Sr3MgCoO6 (R-3c)

The starting structure is that of LiSr3IrO6 (R-3c), with Ir replaced by Co and Li replaced by Mg.

How was it computed?
PBEsol: plane-wave DFT (VASP), gave the structure
PBE+U: plane-wave DFT (GPAW; U = 3.3 eV on Co 3d), at the PBEsol geometry
PBEsol+U: all-electron DFT (FLEUR; U = 4.5 eV on Co 3d (fully localised limit, J = 0)), at the PBEsol geometry

Computing times, on virtual CPUs of a shared server
Method | k-points | One run
PBEsol (VASP) | 3×3×3 | not given
PBE+U (GPAW) | 3×3×3 | 9.4 min on 8 CPUs
PBEsol+U (FLEUR) | 3×3×3 | not given
r2SCAN (Quantum ESPRESSO) | 3×3×3 | not given
One run is the wall time to compute the 22-atom cell from scratch, at fixed geometry with those k-points, plus any analysis of its bands, orbitals and charges, which differs between methods.

The spins were started parallel.

Where are the atoms?
Trigonal, R-3c (No. 167, hexagonal axes), with a = 9.479 Å, c = 10.693 Å
O 36f (0.1676, 0.0200, 0.1092)
Mg 6a (0, 0, 1/4)
Co 6b (0, 0, 0)
Sr 18e (0, 0.3657, 1/4)

Sr has 8 O at 2.49 to 2.66 Å.

What does the calculation predict?
Property | PBEsol | PBE+U | PBEsol+U
Band gap (eV) | 0.00 | n/a | 0.27
Formation energy (eV/atom) | −2.438 | n/a | n/a
Spin moment per atom (μB) | 0.09 | 0.43 | 0.45
Volume per atom (Å³) | 12.61 | n/a | n/a

It has no band gap in PBEsol.